ZrOsFeSn (P-43m)

This crystal was derived from ZrRuFeSn (F-43m) by rearranging the Fe and Ru atoms into a pattern of space group P-43m, then replacing Ru by Os.

How was it computed?
HSE06: hybrid DFT (our DFT code), gave the structure
r2SCAN: meta-GGA DFT (our DFT code), relaxed for itself
PET-OMat-S: machine-learned potential, relaxed for itself

Computing times, on virtual CPUs of a shared AMD EPYC server
Method | k-points | One run
HSE06 (our DFT code) | 5×5×5 | 66 s on 8 CPUs
r2SCAN (our DFT code) | 5×5×5 | 56 s on 1 CPU
OFR2 (VASP) | 5×5×5 | not given
r2SCAN+rVV10 (our DFT code) | 5×5×5 | 42 s on 4 CPUs
HISS (our DFT code) | 3×3×3 | 81 s on 2 CPUs
PET-OMat-S | n/a | under 1 s on 1 CPU
One run is the wall time to compute the 16-atom cell from scratch, at fixed geometry with those k-points, plus any analysis of its bands, orbitals and charges, which differs between methods. Semilocal runs correct the energies, forces and stresses of HISS (our DFT code) for a coarse k-mesh, and a single run's time leaves them out.

The properties listed below are for a state with no moment on Fe. Spin-orbit coupling is left out of the properties listed below, though the crystal holds Os.

What does the calculation predict?
Method | Band gap (eV) | Formation energy (eV/atom) | Volume per atom (Å³) | Bulk modulus (GPa)
HSE06 | 1.18 | −0.136 | 15.87 | n/a
r2SCAN | 0.15 | −0.149 | 16.01 | n/a
PET-OMat-S | n/a | −0.220 | 16.29 | 178

The hybrid HISS in our DFT code disagrees on the band gap, giving 1.72 eV.

What is known of its stability?
At 0 K, PET-OMat-S finds no imaginary vibration at the zone centre.

Where are the atoms?
The crystal is cubic (P-43m). Its primitive cell in fractional coordinates:
a, b, c = 6.333, 6.333, 6.333 Å; α, β, γ = 90°, 90°, 90°
Fe 0.25 0.75 0.25
Fe 0.25 0.25 0.75
Fe 0.75 0.75 0.75
Fe 0.25 0.75 0.75
Os 0.75 0.25 0.25
Os 0.75 0.25 0.75
Os 0.75 0.75 0.25
Os 0.25 0.25 0.25
Zr 0.005 0.995 0.995
Zr 0.005 0.505 0.505
Zr 0.495 0.995 0.505
Zr 0.495 0.505 0.995
Sn 0.496 0.504 0.504
Sn 0.496 0.996 0.996
Sn 0.004 0.504 0.996
Sn 0.004 0.996 0.504